Computed properties of Hf5CN4 (P-6m2)

Hf5CN4 was derived from Nb5CN4 (P-6m2; itself made from NbN by substitution) by replacing Nb by Hf.

PBEsol: plane-wave DFT (VASP), gave the structure
PET-OMAD-S: machine-learned potential, relaxed for itself

Computing times, on virtual CPUs of a shared server
Method | k-points | One run
PBEsol (VASP) | 12×12×2 | 4.2 min on 2 CPUs
PET-OMAD-S | n/a | under 1 s on 1 CPU
One run is the wall time to compute the 10-atom cell from scratch, at fixed geometry with those k-points, plus any analysis of its bands, orbitals and charges, which differs between methods.

The formation energy's elemental references include diamond-cubic C. The density of states is a broadened average over interpolated bands, and can be 20% or more from the value at the Fermi level itself.

The crystal is hexagonal (P-6m2). Its primitive cell in POSCAR format:
Hf5CN4
1.0
3.09 0 0
-1.545 2.676 0
0 0 14.3559
C N Hf
1 4 5
Direct
0 0 0
0 0 0.2034
0 0 0.4003
0 0 0.5997
0 0 0.7966
0.3333 0.6667 0.0989
0.3333 0.6667 0.3001
0.3333 0.6667 0.5
0.3333 0.6667 0.6999
0.3333 0.6667 0.9011

Method | Formation energy (eV/atom) | Volume per atom (Å³) | Bulk modulus (GPa) | Density of states at E_F (states/eV per atom)
PBEsol | −1.310 | 11.87 | n/a | 0.66
PET-OMAD-S | −1.315 | 11.90 | 240 | n/a

It has no band gap in PBEsol, and the states at the Fermi level are mainly Hf d.

At 0 K, PET-OMAD-S finds no imaginary vibration in a supercell of 40 atoms.